Relaxed structures: HfTa2Nb3N6

In HfTa2Nb3N6, every Nb atom was replaced by Ti, V or Zr. Each began in the structure of HfTa2Nb3N6, and the atoms and the lattice relaxed within its symmetry.

HfTa2Nb3N6 (P-6m2), relaxed in optB86b-vdW (VASP):
{"group": "P-6m2", "cell": {"a": 2.997, "c": 16.754}, "sites": [["Hf", "1f", "2/3", "1/3", 0.5], ["N", "2g", 0, 0, 0.0837], ["N", "2g", 0, 0, 0.2517], ["N", "2g", 0, 0, 0.4141], ["Nb", "1c", "1/3", "2/3", 0], ["Nb", "2i", "2/3", "1/3", 0.1669], ["Ta", "2h", "1/3", "2/3", 0.3341]]}

HfTa2Nb3N6 (P-6m2), relaxed in r2SCAN+SOC (our DFT code):
{"group": "P-6m2", "cell": {"a": 2.986, "c": 16.734}, "sites": [["Hf", "1f", "2/3", "1/3", 0.5], ["N", "2g", 0, 0, 0.0835], ["N", "2g", 0, 0, 0.2507], ["N", "2g", 0, 0, 0.4134], ["Nb", "1c", "1/3", "2/3", 0], ["Nb", "2i", "2/3", "1/3", 0.1663], ["Ta", "2h", "1/3", "2/3", 0.3335]]}

HfTa2Nb3N6 (P-6m2), relaxed in OFR2 (VASP):
{"group": "P-6m2", "cell": {"a": 2.979, "c": 16.672}, "sites": [["Hf", "1f", "2/3", "1/3", 0.5], ["N", "2g", 0, 0, 0.0833], ["N", "2g", 0, 0, 0.2501], ["N", "2g", 0, 0, 0.4138], ["Nb", "1c", "1/3", "2/3", 0], ["Nb", "2i", "2/3", "1/3", 0.1661], ["Ta", "2h", "1/3", "2/3", 0.3333]]}

HfTa2Ti3N6 (P-6m2), relaxed in r2SCAN (our DFT code):
{"group": "P-6m2", "cell": {"a": 2.974, "c": 16.006}, "sites": [["Hf", "1f", "2/3", "1/3", 0.5], ["N", "2g", 0, 0, 0.0796], ["N", "2g", 0, 0, 0.2416], ["N", "2g", 0, 0, 0.4097], ["Ta", "2h", "1/3", "2/3", 0.3254], ["Ti", "1c", "1/3", "2/3", 0], ["Ti", "2i", "2/3", "1/3", 0.1568]]}

HfTa2Ti3N6 (P-6m2), relaxed in PBEsol (our DFT code):
{"group": "P-6m2", "cell": {"a": 2.961, "c": 15.869}, "sites": [["Hf", "1f", "2/3", "1/3", 0.5], ["N", "2g", 0, 0, 0.0796], ["N", "2g", 0, 0, 0.2413], ["N", "2g", 0, 0, 0.4095], ["Ta", "2h", "1/3", "2/3", 0.3252], ["Ti", "1c", "1/3", "2/3", 0], ["Ti", "2i", "2/3", "1/3", 0.1567]]}

HfTa2Ti3N6 (P-6m2), relaxed in optB86b-vdW (VASP):
{"group": "P-6m2", "cell": {"a": 2.976, "c": 15.998}, "sites": [["Hf", "1f", "2/3", "1/3", 0.5], ["N", "2g", 0, 0, 0.0796], ["N", "2g", 0, 0, 0.2416], ["N", "2g", 0, 0, 0.4102], ["Ta", "2h", "1/3", "2/3", 0.3255], ["Ti", "1c", "1/3", "2/3", 0], ["Ti", "2i", "2/3", "1/3", 0.1569]]}

HfTa2Ti3N6 (P-6m2), relaxed in r2SCAN+SOC (our DFT code):
{"group": "P-6m2", "cell": {"a": 2.974, "c": 16.0}, "sites": [["Hf", "1f", "2/3", "1/3", 0.5], ["N", "2g", 0, 0, 0.0796], ["N", "2g", 0, 0, 0.2418], ["N", "2g", 0, 0, 0.4099], ["Ta", "2h", "1/3", "2/3", 0.3255], ["Ti", "1c", "1/3", "2/3", 0], ["Ti", "2i", "2/3", "1/3", 0.1568]]}

HfTa2Ti3N6 (P-6m2), relaxed in OFR2 (VASP):
{"group": "P-6m2", "cell": {"a": 2.969, "c": 15.964}, "sites": [["Hf", "1f", "2/3", "1/3", 0.5], ["N", "2g", 0, 0, 0.0795], ["N", "2g", 0, 0, 0.2413], ["N", "2g", 0, 0, 0.4103], ["Ta", "2h", "1/3", "2/3", 0.3255], ["Ti", "1c", "1/3", "2/3", 0], ["Ti", "2i", "2/3", "1/3", 0.1568]]}

HfTa2Ti3N6 (P-6m2), relaxed in HSE06 (our DFT code):
{"group": "P-6m2", "cell": {"a": 2.964, "c": 15.912}, "sites": [["Hf", "1f", "2/3", "1/3", 0.5], ["N", "2g", 0, 0, 0.0792], ["N", "2g", 0, 0, 0.2408], ["N", "2g", 0, 0, 0.4095], ["Ta", "2h", "1/3", "2/3", 0.3252], ["Ti", "1c", "1/3", "2/3", 0], ["Ti", "2i", "2/3", "1/3", 0.1563]]}

HfTa2Ti3N6 (P-6m2), relaxed in HISS (our DFT code):
{"group": "P-6m2", "cell": {"a": 2.954, "c": 15.872}, "sites": [["Hf", "1f", "2/3", "1/3", 0.5], ["N", "2g", 0, 0, 0.0791], ["N", "2g", 0, 0, 0.2406], ["N", "2g", 0, 0, 0.4095], ["Ta", "2h", "1/3", "2/3", 0.3251], ["Ti", "1c", "1/3", "2/3", 0], ["Ti", "2i", "2/3", "1/3", 0.1562]]}

HfTa2V3N6 (P-6m2), relaxed in PBEsol (our DFT code) (doubtful: two programs disagree under PBEsol):
{"group": "P-6m2", "cell": {"a": 2.891, "c": 15.899}, "sites": [["Hf", "1f", "2/3", "1/3", 0.5], ["N", "2g", 0, 0, 0.0786], ["N", "2g", 0, 0, 0.2361], ["N", "2g", 0, 0, 0.4082], ["Ta", "2h", "1/3", "2/3", 0.3234], ["V", "1c", "1/3", "2/3", 0], ["V", "2i", "2/3", "1/3", 0.1563]]}

HfTa2V3N6 (P-6m2), relaxed in optB86b-vdW (VASP):
{"group": "P-6m2", "cell": {"a": 2.907, "c": 16.036}, "sites": [["Hf", "1f", "2/3", "1/3", 0.5], ["N", "2g", 0, 0, 0.0788], ["N", "2g", 0, 0, 0.2367], ["N", "2g", 0, 0, 0.409], ["Ta", "2h", "1/3", "2/3", 0.3239], ["V", "1c", "1/3", "2/3", 0], ["V", "2i", "2/3", "1/3", 0.1566]]}

HfTa2V3N6 (P-6m2), relaxed in r2SCAN+SOC (our DFT code):
{"group": "P-6m2", "cell": {"a": 2.9, "c": 16.057}, "sites": [["Hf", "1f", "2/3", "1/3", 0.5], ["N", "2g", 0, 0, 0.0789], ["N", "2g", 0, 0, 0.237], ["N", "2g", 0, 0, 0.4088], ["Ta", "2h", "1/3", "2/3", 0.3241], ["V", "1c", "1/3", "2/3", 0], ["V", "2i", "2/3", "1/3", 0.1568]]}

HfTa2V3N6 (P-6m2), relaxed in OFR2 (VASP):
{"group": "P-6m2", "cell": {"a": 2.897, "c": 16.029}, "sites": [["Hf", "1f", "2/3", "1/3", 0.5], ["N", "2g", 0, 0, 0.0788], ["N", "2g", 0, 0, 0.2365], ["N", "2g", 0, 0, 0.4092], ["Ta", "2h", "1/3", "2/3", 0.3242], ["V", "1c", "1/3", "2/3", 0], ["V", "2i", "2/3", "1/3", 0.1568]]}

HfTa2V3N6 (P-6m2), relaxed in HSE06 (our DFT code):
{"group": "P-6m2", "cell": {"a": 2.885, "c": 16.009}, "sites": [["Hf", "1f", "2/3", "1/3", 0.5], ["N", "2g", 0, 0, 0.0791], ["N", "2g", 0, 0, 0.2366], ["N", "2g", 0, 0, 0.4087], ["Ta", "2h", "1/3", "2/3", 0.3241], ["V", "1c", "1/3", "2/3", 0], ["V", "2i", "2/3", "1/3", 0.157]]}

HfTa2V3N6 (P-6m2), relaxed in HISS (our DFT code):
{"group": "P-6m2", "cell": {"a": 2.877, "c": 15.962}, "sites": [["Hf", "1f", "2/3", "1/3", 0.5], ["N", "2g", 0, 0, 0.079], ["N", "2g", 0, 0, 0.2366], ["N", "2g", 0, 0, 0.4088], ["Ta", "2h", "1/3", "2/3", 0.324], ["V", "1c", "1/3", "2/3", 0], ["V", "2i", "2/3", "1/3", 0.1568]]}

HfTa2Zr3N6 (P-6m2), relaxed in PBEsol (our DFT code):
{"group": "P-6m2", "cell": {"a": 3.073, "c": 16.462}, "sites": [["Hf", "1f", "2/3", "1/3", 0.5], ["N", "2g", 0, 0, 0.0842], ["N", "2g", 0, 0, 0.2559], ["N", "2g", 0, 0, 0.4146], ["Ta", "2h", "1/3", "2/3", 0.3346], ["Zr", "1c", "1/3", "2/3", 0], ["Zr", "2i", "2/3", "1/3", 0.1667]]}

HfTa2Zr3N6 (P-6m2), relaxed in optB86b-vdW (VASP):
{"group": "P-6m2", "cell": {"a": 3.087, "c": 16.587}, "sites": [["Hf", "1f", "2/3", "1/3", 0.5], ["N", "2g", 0, 0, 0.0841], ["N", "2g", 0, 0, 0.2559], ["N", "2g", 0, 0, 0.4152], ["Ta", "2h", "1/3", "2/3", 0.3347], ["Zr", "1c", "1/3", "2/3", 0], ["Zr", "2i", "2/3", "1/3", 0.1667]]}

HfTa2Zr3N6 (P-6m2), relaxed in r2SCAN+SOC (our DFT code):
{"group": "P-6m2", "cell": {"a": 3.088, "c": 16.598}, "sites": [["Hf", "1f", "2/3", "1/3", 0.5], ["N", "2g", 0, 0, 0.084], ["N", "2g", 0, 0, 0.2562], ["N", "2g", 0, 0, 0.415], ["Ta", "2h", "1/3", "2/3", 0.3348], ["Zr", "1c", "1/3", "2/3", 0], ["Zr", "2i", "2/3", "1/3", 0.1666]]}

HfTa2Zr3N6 (P-6m2), relaxed in OFR2 (VASP):
{"group": "P-6m2", "cell": {"a": 3.08, "c": 16.548}, "sites": [["Hf", "1f", "2/3", "1/3", 0.5], ["N", "2g", 0, 0, 0.084], ["N", "2g", 0, 0, 0.256], ["N", "2g", 0, 0, 0.4154], ["Ta", "2h", "1/3", "2/3", 0.3349], ["Zr", "1c", "1/3", "2/3", 0], ["Zr", "2i", "2/3", "1/3", 0.1666]]}

HfTa2Zr3N6 (P-6m2), relaxed in HSE06 (our DFT code):
{"group": "P-6m2", "cell": {"a": 3.081, "c": 16.494}, "sites": [["Hf", "1f", "2/3", "1/3", 0.5], ["N", "2g", 0, 0, 0.0834], ["N", "2g", 0, 0, 0.2549], ["N", "2g", 0, 0, 0.4143], ["Ta", "2h", "1/3", "2/3", 0.3341], ["Zr", "1c", "1/3", "2/3", 0], ["Zr", "2i", "2/3", "1/3", 0.1659]]}

HfTa2Zr3N6 (P-6m2), relaxed in HISS (our DFT code):
{"group": "P-6m2", "cell": {"a": 3.074, "c": 16.456}, "sites": [["Hf", "1f", "2/3", "1/3", 0.5], ["N", "2g", 0, 0, 0.0833], ["N", "2g", 0, 0, 0.255], ["N", "2g", 0, 0, 0.4144], ["Ta", "2h", "1/3", "2/3", 0.3342], ["Zr", "1c", "1/3", "2/3", 0], ["Zr", "2i", "2/3", "1/3", 0.1659]]}

HfTa2Zr3N6 (P-6m2), held on the lattice of HfTa2Nb3N6, relaxed in r2SCAN (our DFT code):
{"group": "P-6m2", "cell": {"a": 2.986, "c": 16.739}, "sites": [["Hf", "1f", "2/3", "1/3", 0.5], ["N", "2g", 0, 0, 0.0841], ["N", "2g", 0, 0, 0.2561], ["N", "2g", 0, 0, 0.415], ["Ta", "2h", "1/3", "2/3", 0.3348], ["Zr", "1c", "1/3", "2/3", 0], ["Zr", "2i", "2/3", "1/3", 0.167]]}

HfTa2Zr3N6 (P-6m2), held on the lattice of HfTa2Nb3N6, relaxed in PBEsol (our DFT code):
{"group": "P-6m2", "cell": {"a": 2.976, "c": 16.553}, "sites": [["Hf", "1f", "2/3", "1/3", 0.5], ["N", "2g", 0, 0, 0.0843], ["N", "2g", 0, 0, 0.2558], ["N", "2g", 0, 0, 0.4148], ["Ta", "2h", "1/3", "2/3", 0.3347], ["Zr", "1c", "1/3", "2/3", 0], ["Zr", "2i", "2/3", "1/3", 0.167]]}

HfTa2Zr3N6 (P-6m2), held on the lattice of HfTa2Nb3N6, relaxed in optB86b-vdW (VASP):
{"group": "P-6m2", "cell": {"a": 2.997, "c": 16.754}, "sites": [["Hf", "1f", "2/3", "1/3", 0.5], ["N", "2g", 0, 0, 0.0842], ["N", "2g", 0, 0, 0.2559], ["N", "2g", 0, 0, 0.4153], ["Ta", "2h", "1/3", "2/3", 0.3348], ["Zr", "1c", "1/3", "2/3", 0], ["Zr", "2i", "2/3", "1/3", 0.167]]}

HfTa2Zr3N6 (P-6m2), held on the lattice of HfTa2Nb3N6, relaxed in r2SCAN+SOC (our DFT code):
{"group": "P-6m2", "cell": {"a": 2.986, "c": 16.734}, "sites": [["Hf", "1f", "2/3", "1/3", 0.5], ["N", "2g", 0, 0, 0.0842], ["N", "2g", 0, 0, 0.2562], ["N", "2g", 0, 0, 0.4151], ["Ta", "2h", "1/3", "2/3", 0.3349], ["Zr", "1c", "1/3", "2/3", 0], ["Zr", "2i", "2/3", "1/3", 0.1671]]}

HfTa2Zr3N6 (P-6m2), held on the lattice of HfTa2Nb3N6, relaxed in OFR2 (VASP):
{"group": "P-6m2", "cell": {"a": 2.979, "c": 16.671}, "sites": [["Hf", "1f", "2/3", "1/3", 0.5], ["N", "2g", 0, 0, 0.0842], ["N", "2g", 0, 0, 0.256], ["N", "2g", 0, 0, 0.4156], ["Ta", "2h", "1/3", "2/3", 0.335], ["Zr", "1c", "1/3", "2/3", 0], ["Zr", "2i", "2/3", "1/3", 0.167]]}

HfTa2Zr3N6 (P-6m2), held on the lattice of HfTa2Nb3N6, relaxed in HSE06 (our DFT code):
{"group": "P-6m2", "cell": {"a": 2.973, "c": 16.661}, "sites": [["Hf", "1f", "2/3", "1/3", 0.5], ["N", "2g", 0, 0, 0.0836], ["N", "2g", 0, 0, 0.2553], ["N", "2g", 0, 0, 0.4146], ["Ta", "2h", "1/3", "2/3", 0.3344], ["Zr", "1c", "1/3", "2/3", 0], ["Zr", "2i", "2/3", "1/3", 0.1667]]}

HfTa2Zr3N6 (P-6m2), held on the lattice of HfTa2Nb3N6, relaxed in HISS (our DFT code):
{"group": "P-6m2", "cell": {"a": 2.962, "c": 16.646}, "sites": [["Hf", "1f", "2/3", "1/3", 0.5], ["N", "2g", 0, 0, 0.0834], ["N", "2g", 0, 0, 0.2553], ["N", "2g", 0, 0, 0.4147], ["Ta", "2h", "1/3", "2/3", 0.3345], ["Zr", "1c", "1/3", "2/3", 0], ["Zr", "2i", "2/3", "1/3", 0.1667]]}
